Crystal record: LuAl2CNO (R-3m)

This crystal was modelled from ScAl2CNO (R-3m) by replacing Sc by Lu.

Method
The geometry is from r2SCAN (VASP, 520 eV cutoff) under symmetry constraints. Single-point runs followed with the hybrid HSE06 (VASP). Values from PBEsol (VASP) and the machine-learned potential MACE-MPA-0+D3(BJ) follow a separate relaxation.

Computing times, on virtual CPUs of a shared Intel Xeon server
Method | k-points | One run
r2SCAN (VASP) | 9×9×9 | 4.7 min on 4 CPUs
PBEsol (VASP) | 9×9×9 | 3.7 min on 2 CPUs
MS2 (VASP) | 9×9×9 | 11 min on 2 CPUs
mTASK (VASP) | 9×9×9 | 25 min on 2 CPUs
HSE06 (VASP) | 5×5×5 | 30 min on 16 CPUs
MACE-MPA-0+D3(BJ) | n/a | under 1 s on 1 CPU
One run is the wall time to compute the 12-atom cell from scratch, at fixed geometry with those k-points, plus any analysis of its bands, orbitals and charges, which differs between methods.

The formation energy's elemental references include diamond-cubic C.

Structure
data_LuAl2CNO
_symmetry_space_group_name_H-M 'R-3m'
_symmetry_Int_Tables_number 166
_cell_length_a 3.307
_cell_length_b 3.307
_cell_length_c 44.976
_cell_angle_alpha 90
_cell_angle_beta 90
_cell_angle_gamma 120
loop_
_atom_site_label
_atom_site_fract_x
_atom_site_fract_y
_atom_site_fract_z
C1 0 0 0.2014
N1 0 0 0.0732
O1 0 0 0.3088
Al1 0 0 0.1161
Al2 0 0 0.2678
Lu1 0 0 0
Lu2 0 0 0.5

Properties
Band gap (eV): r2SCAN gives 0.58, HSE06 gives 1.08, PBEsol gives 0.25
Formation energy (eV/atom): r2SCAN gives −1.814, PBEsol gives −1.630, MACE-MPA-0+D3(BJ) gives −1.770
Volume per atom (Å³): r2SCAN gives 11.83, PBEsol gives 11.78, MACE-MPA-0+D3(BJ) gives 11.64
Bulk modulus (GPa): MACE-MPA-0+D3(BJ) gives 189
Harmonic-mean electron mass (m_e): r2SCAN gives 0.355
Harmonic-mean hole mass (m_e): r2SCAN gives 0.44

In r2SCAN the gap is indirect; the valence edge is mainly C p; the conduction edge is mainly Lu d.

Stability
At 0 K, MACE-MPA-0+D3(BJ) finds no imaginary vibration in a supercell of 48 atoms.